Relaxed structures: Zr2NCl

Biaxial strain was applied to Zr2NCl in the (0001) plane. Positive strain is tensile. Indices refer to the conventional cell of the ordered crystal (P-6m2). The atoms and the rest of the lattice relaxed, so that the only stress is the imposed one.

Zr2NCl (P-6m2), -1.2% biaxial strain in the (0001) plane, relaxed in PBE (VASP):
{"group": "P-6m2", "cell": {"a": 3.112, "c": 7.119}, "sites": [["Cl", "1e", "2/3", "1/3", 0], ["N", "1b", 0, 0, 0.5], ["Zr", "2h", "1/3", "2/3", 0.2933]]}

Zr2NCl (P-6m2), +1.2% biaxial strain in the (0001) plane, relaxed in PBE (VASP):
{"group": "P-6m2", "cell": {"a": 3.187, "c": 7.047}, "sites": [["Cl", "1e", "2/3", "1/3", 0], ["N", "1b", 0, 0, 0.5], ["Zr", "2h", "1/3", "2/3", 0.293]]}

Zr2NCl (P-6m2), +2.4% biaxial strain in the (0001) plane, relaxed in PBE (VASP):
{"group": "P-6m2", "cell": {"a": 3.225, "c": 7.012}, "sites": [["Cl", "1e", "2/3", "1/3", 0], ["N", "1b", 0, 0, 0.5], ["Zr", "2h", "1/3", "2/3", 0.293]]}

Zr2NCl (P-6m2), +2.4% biaxial strain in the (0001) plane, other dimensions held, relaxed in PBE (VASP):
{"group": "P-6m2", "cell": {"a": 3.225, "c": 7.083}, "sites": [["Cl", "1e", "2/3", "1/3", 0], ["N", "1b", 0, 0, 0.5], ["Zr", "2h", "1/3", "2/3", 0.2941]]}
